Relaxed structures: Ag2HgSiS2Se2

In Ag2HgSiS2Se2, every Hg atom was replaced by Mg, Cu or Zn. Each began in the structure of Ag2HgSiS2Se2, and the atoms and the lattice relaxed within its symmetry.

Ag2HgSiS2Se2 (C2), relaxed in PBEsol (VASP):
{"group": "C2", "cell": {"a": 12.782, "b": 5.663, "c": 5.7, "beta": 115.8}, "sites": [["Ag", "4c", 0.2476, 0.9808, 0.289], ["Hg", "2a", 0, 0.5356, 0], ["S", "4c", 0.1081, 0.2268, 0.3764], ["Se", "4c", 0.1276, 0.7879, 0.8323], ["Si", "2b", 0, 0.0237, 0.5]]}

Ag2CuSiS2Se2 (C2), relaxed in PBEsol (VASP):
{"group": "C2", "cell": {"a": 12.93, "b": 5.318, "c": 5.347, "beta": 114.27}, "sites": [["Ag", "4c", 0.2495, 0.5075, 0.706], ["Cu", "2a", 0, 0.4958, 0], ["S", "4c", 0.1022, 0.2475, 0.3608], ["Se", "4c", 0.1146, 0.7644, 0.8575], ["Si", "2b", 0, 0.0159, 0.5]]}

Ag2ZnSiS2Se2 (C2), relaxed in r2SCAN (VASP):
{"group": "C2", "cell": {"a": 13.378, "b": 5.375, "c": 5.409, "beta": 113.51}, "sites": [["Ag", "4c", 0.2498, 0.5035, 0.7046], ["S", "4c", 0.1013, 0.2398, 0.3667], ["Se", "4c", 0.1141, 0.7732, 0.847], ["Si", "2b", 0, 0.0157, 0.5], ["Zn", "2a", 0, 0.5015, 0]]}

Ag2ZnSiS2Se2 (C2), relaxed in PBEsol (VASP):
{"group": "C2", "cell": {"a": 13.131, "b": 5.363, "c": 5.399, "beta": 113.94}, "sites": [["Ag", "4c", 0.2498, 0.5026, 0.7059], ["S", "4c", 0.1038, 0.2415, 0.3672], ["Se", "4c", 0.1168, 0.7719, 0.8509], ["Si", "2b", 0, 0.0161, 0.5], ["Zn", "2a", 0, 0.5025, 0]]}
